Relaxed structures: Zr3As2

Films of Zr3As2 were cut with (001) or (100) faces. Each has the bulk's composition, and bare surfaces. The in-plane lattice was held at the bulk's, and all atoms relaxed.

Zr3As2 (Pnma), relaxed in r2SCAN:
{"group": "Pnma", "cell": {"a": 10.586, "b": 3.764, "c": 10.145}, "sites": [["As", "4c", 0.0277, 0.75, 0.3211], ["As", "4c", 0.194, 0.75, 0.0011], ["Zr", "4c", 0.0442, 0.25, 0.1257], ["Zr", "4c", 0.1245, 0.75, 0.5678], ["Zr", "4c", 0.2152, 0.25, 0.7966]]}

Zr3As2 (Pnma), relaxed in PBEsol:
{"group": "Pnma", "cell": {"a": 10.484, "b": 3.718, "c": 10.059}, "sites": [["As", "4c", 0.0285, 0.75, 0.3196], ["As", "4c", 0.1949, 0.75, 0.9998], ["Zr", "4c", 0.0447, 0.25, 0.1246], ["Zr", "4c", 0.123, 0.75, 0.5672], ["Zr", "4c", 0.2147, 0.25, 0.7951]]}

Zr3As2 (Pnma), relaxed in r2SCAN+D3(BJ)-ATM:
{"group": "Pnma", "cell": {"a": 10.552, "b": 3.75, "c": 10.11}, "sites": [["As", "4c", 0.0279, 0.75, 0.3209], ["As", "4c", 0.1942, 0.75, 0.001], ["Zr", "4c", 0.0443, 0.25, 0.1255], ["Zr", "4c", 0.1243, 0.75, 0.5678], ["Zr", "4c", 0.2152, 0.25, 0.7964]]}

The (001) surface of Zr3As2 (Pnma), 10.1 Å film, relaxed in r2SCAN:
20
Lattice="10.5865 0 0 0 3.764 0 0 0 22.1509" pbc="T T F"
Zr 7.476 0.941 6.728
As 10.208 0.941 6.657
Zr 5.004 2.823 7.367
Zr 1.213 2.823 7.778
As 3.27 0.941 8.384
As 7.378 2.823 8.708
Zr 9.279 0.941 9.243
Zr 5.748 0.941 9.863
As 0.329 2.823 10.293
Zr 3.027 2.823 10.521
Zr 8.321 2.823 11.63
As 5.622 2.823 11.858
Zr 0.455 0.941 12.288
Zr 3.986 0.941 12.908
As 2.085 2.823 13.443
As 8.563 0.941 13.767
Zr 6.506 2.823 14.372
Zr 10.298 2.823 14.784
Zr 2.183 0.941 15.423
As 4.915 0.941 15.494

The (001) surface of Zr3As2 (Pnma), 10.1 Å film, relaxed in PBEsol:
20
Lattice="10.4844 0 0 0 3.7181 0 0 0 22.1509" pbc="T T F"
Zr 7.39 0.93 6.749
As 10.091 0.93 6.659
Zr 4.94 2.789 7.404
Zr 1.207 2.789 7.807
As 3.232 0.93 8.455
As 7.31 2.789 8.716
Zr 9.208 0.93 9.236
Zr 5.7 0.93 9.865
As 0.335 2.789 10.306
Zr 3.009 2.789 10.558
Zr 8.252 2.789 11.593
As 5.577 2.789 11.845
Zr 0.458 0.93 12.286
Zr 3.965 0.93 12.915
As 2.067 2.789 13.435
As 8.474 0.93 13.696
Zr 6.449 2.789 14.344
Zr 10.183 2.789 14.747
Zr 2.148 0.93 15.402
As 4.849 0.93 15.492

The (001) surface of Zr3As2 (Pnma), 10.1 Å film, relaxed in r2SCAN+D3(BJ)-ATM:
20
Lattice="10.5525 0 0 0 3.7498 0 0 0 22.1509" pbc="T T F"
Zr 7.449 0.937 6.73
As 10.175 0.937 6.659
Zr 4.983 2.812 7.373
Zr 1.213 2.812 7.784
As 3.257 0.937 8.4
As 7.354 2.812 8.713
Zr 9.252 0.937 9.242
Zr 5.729 0.937 9.867
As 0.33 2.812 10.294
Zr 3.02 2.812 10.529
Zr 8.296 2.812 11.622
As 5.607 2.812 11.857
Zr 0.453 0.937 12.284
Zr 3.976 0.937 12.909
As 2.078 2.812 13.438
As 8.533 0.937 13.751
Zr 6.489 2.812 14.367
Zr 10.259 2.812 14.778
Zr 2.173 0.937 15.421
As 4.899 0.937 15.492

The (100) surface of Zr3As2 (Pnma), 10.5 Å film, relaxed in r2SCAN:
20
Lattice="3.764 0 0 0 10.1447 0 0 0 22.7455" pbc="T T F"
Zr 0.941 6.997 6.68
As 2.823 5.13 6.82
Zr 2.823 9.391 7.486
As 2.823 1.847 8.301
Zr 0.941 3.863 8.348
As 0.941 8.316 9.066
Zr 2.823 6.365 9.346
Zr 0.941 0.717 9.9
Zr 2.823 3.015 10.938
As 0.941 5.082 10.894
Zr 0.941 8.087 11.807
As 2.823 0.01 11.851
Zr 2.823 5.789 12.845
Zr 0.941 1.292 13.4
As 2.823 3.244 13.68
As 0.941 6.92 14.445
Zr 2.823 8.936 14.398
Zr 0.941 4.318 15.259
As 0.941 0.058 15.925
Zr 2.823 1.925 16.065

The (100) surface of Zr3As2 (Pnma), 10.5 Å film, relaxed in PBEsol:
20
Lattice="3.7181 0 0 0 10.059 0 0 0 22.7455" pbc="T T F"
Zr 0.93 6.964 6.736
As 2.789 5.107 6.87
Zr 2.789 9.316 7.57
As 2.789 1.864 8.3
Zr 0.93 3.847 8.386
As 0.93 8.218 9.112
Zr 2.789 6.293 9.39
Zr 0.93 0.706 9.87
Zr 2.789 2.965 10.931
As 0.93 5.016 10.93
Zr 0.93 7.994 11.814
As 2.789 10.045 11.815
Zr 2.789 5.736 12.876
Zr 0.93 1.264 13.355
As 2.789 3.189 13.633
As 0.93 6.894 14.446
Zr 2.789 8.876 14.36
Zr 0.93 4.286 15.176
As 0.93 0.077 15.876
Zr 2.789 1.934 16.01

The (100) surface of Zr3As2 (Pnma), 10.5 Å film, relaxed in r2SCAN+D3(BJ)-ATM:
20
Lattice="3.7498 0 0 0 10.1106 0 0 0 22.7455" pbc="T T F"
Zr 0.937 6.973 6.684
As 2.812 5.106 6.826
Zr 2.812 9.364 7.482
As 2.812 1.841 8.307
Zr 0.937 3.85 8.358
As 0.937 8.292 9.067
Zr 2.812 6.344 9.35
Zr 0.937 0.714 9.907
Zr 2.812 3.004 10.943
As 0.937 5.066 10.898
As 2.812 0.011 11.848
Zr 0.937 8.059 11.802
Zr 2.812 5.77 12.838
Zr 0.937 1.288 13.396
As 2.812 3.236 13.679
As 0.937 6.896 14.438
Zr 2.812 8.905 14.387
Zr 0.937 4.308 15.264
As 0.937 0.051 15.92
Zr 2.812 1.918 16.062
